Relaxed structures: YInSe3

Sheets with different numbers of (0001) layers were taken from layered YInSe3, stacked as in the bulk. Indices refer to the conventional cell of the ordered crystal (R3m). Each sheet stands free in vacuum, and its atoms and in-plane lattice relaxed.

YInSe3 (R3m), relaxed in r2SCAN+D3(BJ):
{"group": "R3m", "cell": {"a": 4.138, "c": 28.96}, "sites": [["In", "3a", 0, 0, 0.8109], ["Se", "3a", 0, 0, 0.2832], ["Se", "3a", 0, 0, 0.5162], ["Se", "3a", 0, 0, 0.7235], ["Y", "3a", 0, 0, 0.9987]]}

YInSe3 (R3m), relaxed in rVV10:
{"group": "R3m", "cell": {"a": 4.199, "c": 28.971}, "sites": [["In", "3a", 0, 0, 0.1881], ["Se", "3a", 0, 0, 0.2776], ["Se", "3a", 0, 0, 0.4812], ["Se", "3a", 0, 0, 0.7184], ["Y", "3a", 0, 0, 0.0021]]}

A sheet of YInSe3 (R3m), 1 layer, relaxed in r2SCAN+D3(BJ):
5
Lattice="4.1429 0 0 -2.0715 3.5879 0 0 0 19.8706" pbc="T T F"
Se 0 2.392 6.569
Y 0 0 7.923
Se 2.071 1.196 9.659
In 2.071 1.196 12.154
Se 0 2.392 13.322

A sheet of YInSe3 (R3m), 1 layer, relaxed in rVV10:
5
Lattice="4.1961 0 0 -2.0981 3.634 0 0 0 19.8706" pbc="T T F"
Se 0 2.423 6.526
Y 0 0 7.897
Se 2.098 1.211 9.632
In 2.098 1.211 12.181
Se 0 2.423 13.392

A sheet of YInSe3 (R3m), 2 layers, relaxed in r2SCAN+D3(BJ):
10
Lattice="4.1437 0 0 -2.0719 3.5886 0 0 0 29.5286" pbc="T T F"
Se 0 2.392 6.477
Y 0 0 7.844
Se 2.072 1.196 9.568
In 2.072 1.196 12.076
Se 0 2.392 13.223
Se 0 0 16.312
Y 2.072 1.196 17.683
Se 0 2.392 19.4
In 0 2.392 21.907
Se 0 0 23.055

A sheet of YInSe3 (R3m), 2 layers, relaxed in rVV10:
10
Lattice="4.1992 0 0 -2.0996 3.6366 0 0 0 29.5286" pbc="T T F"
Se 0 2.424 6.442
Y 0 0 7.825
Se 2.1 1.212 9.549
In 2.1 1.212 12.113
Se 0 2.424 13.307
Se 0 0 16.255
Y 2.1 1.212 17.65
Se 0 2.424 19.362
In 0 2.424 21.926
Se 0 0 23.115

A sheet of YInSe3 (R3m), 3 layers, relaxed in r2SCAN+D3(BJ):
15
Lattice="4.1426 0 0 -2.0713 3.5876 0 0 0 39.1866" pbc="T T F"
Se 0 2.392 6.436
Y 0 0 7.812
Se 2.071 1.196 9.53
In 2.071 1.196 12.047
Se 0 2.392 13.185
Se 0 0 16.221
Y 2.071 1.196 17.606
Se 0 2.392 19.31
In 0 2.392 21.825
Se 0 0 22.961
Se 2.071 1.196 25.999
Y 0 2.392 27.383
Se 0 0 29.089
In 0 0 31.605
Se 2.071 1.196 32.744

A sheet of YInSe3 (R3m), 3 layers, relaxed in rVV10:
15
Lattice="4.1994 0 0 -2.0997 3.6368 0 0 0 39.1866" pbc="T T F"
Se 0 2.425 6.404
Y 0 0 7.798
Se 2.1 1.212 9.515
In 2.1 1.212 12.091
Se 0 2.425 13.275
Se 0 0 16.173
Y 2.1 1.212 17.582
Se 0 2.425 19.281
In 0 2.425 21.854
Se 0 0 23.037
Se 2.1 1.212 25.936
Y 0 2.425 27.344
Se 0 0 29.045
In 0 0 31.619
Se 2.1 1.212 32.797
